Crystal record: Sc2SiGeO7 (P21)

This crystal was modelled from Y2Si2O7 (P21/c) by replacing Y by Sc, then replacing 50% of the Si by Ge in an ordered pattern.

VASP relaxed the cell in r2SCAN, with PBE PAW potentials (O, Si, Sc_sv, Ge_d), a 520 eV cutoff, Gaussian smearing of 0.02 eV. That geometry also served for the hybrid HSE06 (VASP).

Computing times, on virtual CPUs of a shared Intel Xeon server
Method | k-points | One run
r2SCAN (VASP) | 5×2×4 | not given
r2SCAN (GPAW) | 5×2×4 | 20 min on 8 CPUs
mBJ (VASP) | 5×2×4 | not given
M05-2X (VASP) | 3×1×2 | not given
HSE06 (VASP) | 3×1×2 | not given
One run is the wall time to compute the 22-atom cell from scratch, at fixed geometry with those k-points, plus any analysis of its bands, orbitals and charges, which differs between methods.

data_Sc2SiGeO7
_symmetry_space_group_name_H-M 'P21'
_symmetry_Int_Tables_number 4
_cell_length_a 4.812
_cell_length_b 10.289
_cell_length_c 5.335
_cell_angle_alpha 90
_cell_angle_beta 96.48
_cell_angle_gamma 90
loop_
_atom_site_label
_atom_site_fract_x
_atom_site_fract_y
_atom_site_fract_z
O1 0.0063 0.4954 0.2484
O2 0.1458 0.7157 0.53
O3 0.1218 0.7904 0.0274
O4 0.3052 0.0447 0.3532
O5 0.2983 0.4524 0.8721
O6 0.3914 0.1914 0.8012
O7 0.3719 0.3087 0.2924
Ge1 0.135 0.119 0.5897
Si1 0.1384 0.3819 0.0927
Sc1 0.603 0.1522 0.1536
Sc2 0.3997 0.8482 0.3412

Property | Method and value
Band gap (eV) | r2SCAN gives 5.15, HSE06 gives 6.57
Formation energy (eV/atom) | r2SCAN gives −3.123
Volume per atom (Å³) | r2SCAN gives 11.93
Harmonic-mean electron mass (m_e) | r2SCAN gives 2.717

In r2SCAN the gap is indirect; the valence edge is mainly O p; the conduction edge is mainly Sc d. M05-2X typically makes a semiconductor's gap 2.1 eV too wide. The hybrid M05-2X in the program VASP disagrees on the band gap, giving 9.98 eV.

At 0 K, the machine-learned potential SevenNet-0 finds no imaginary vibration at the zone centre. Its r2SCAN energy of mixing from Sc2Si2O7 and Sc2Ge2O7 in the P21/c structure is +6 meV/atom.